Computed properties of Ba4Ni (Pm-3m)

The starting structure is a calculated one from the Alexandria database (agm006184449).

Structure relaxed by r2SCAN in our DFT code. Relaxed separately: the hybrid HSE06 (our DFT code), PBEsol (our DFT code) and the machine-learned potential MACE-MPA-0.

Computing times, on virtual CPUs of a shared AMD EPYC server
Method | k-points | One run
r2SCAN (our DFT code) | 6×6×6 | 54 s on 1 CPU
r2SCAN (GPAW) | 6×6×6 | not given
PBEsol (our DFT code) | 6×6×6 | 35 s on 1 CPU
r2SCAN+rVV10 (VASP) | 6×6×6 | not given
r2SCAN+SOC (VASP) | 6×6×6 | not given
MS-B86bl (VASP) | 6×6×6 | not given
HISS (our DFT code) | 5×5×5 | 40 s on 4 CPUs
HSE06 (our DFT code) | 5×5×5 | 36 s on 4 CPUs
MACE-MPA-0 | n/a | under 1 s on 1 CPU
PBEsol+DMFT (w2dynamics) | 6×6×6 | not given
One run is the wall time to compute the 5-atom cell from scratch, at fixed geometry with those k-points, plus any analysis of its bands, orbitals and charges, which differs between methods. DMFT's k-points and times are for primitive cells, which can have fewer atoms, and one run covers its bands and all the iterations of its loop.

The properties listed below are for a state with no moment on Ni. HSE06 tends to make a metal's bands too wide and its moments too large, so a GGA is often nearer to measurement. The density of states is a broadened average over interpolated bands, and can be 20% or more from the value at the Fermi level itself.

Property | r2SCAN | HSE06 | PBEsol | MACE-MPA-0
Formation energy (eV/atom) | 0.067 | 0.029 | 0.044 | 0.039
Volume per atom (Å³) | 50.77 | 51.97 | 46.50 | 51.45
Bulk modulus (GPa) | 13 | 13 | 15 | 14
Density of states at E_F (states/eV per atom) | 0.79 | 0.74 | 0.83 | n/a
Shear modulus (GPa) | 8 | 8 | 10 | 7
Debye temperature from elasticity (K) | 128 | 129 | 138 | 120
Highest phonon at Γ (cm⁻¹) | n/a | 91 | 99 | 97

It has no band gap in r2SCAN. It has none in HISS or HSE06 either. Local-orbital LDA in the program SIESTA disagrees on the volume per atom, giving 40.57 Å³. Dynamical mean-field theory (PBEsol+DMFT in w2dynamics; U = 8.5 eV and J = 0.93 eV on Ni d) describes the paramagnet at 600 K. Such results depend on U and J. The paramagnet is a Fermi liquid. It has a mass enhancement of 1.0 and no large unscreened d moment.

At 0 K, PBEsol finds no imaginary vibration at the zone centre. In r2SCAN it is unstable against its elements.

The crystal is cubic (Pm-3m). Its primitive cell in fractional coordinates:
a, b, c = 6.332, 6.332, 6.332 Å; α, β, γ = 90°, 90°, 90°
Ni 0.5 0.5 0.5
Ba 0 0 0
Ba 0 0.5 0.5
Ba 0.5 0 0.5
Ba 0.5 0.5 0